Relaxed structures: Be4CuZn

In Be4CuZn, every Cu atom was replaced by Mn, Pd or Ag. Each began in the structure of Be4CuZn, and the atoms and the lattice relaxed within its symmetry.

Be4PdZn (F-43m), held on the lattice of Be4CuZn, relaxed in PBE (VASP):
{"group": "F-43m", "cell": {"a": 6.097}, "sites": [["Be", "16e", 0.1255, 0.1255, 0.1255], ["Pd", "4b", 0, 0, 0.5], ["Zn", "4d", 0.25, 0.25, 0.75]]}
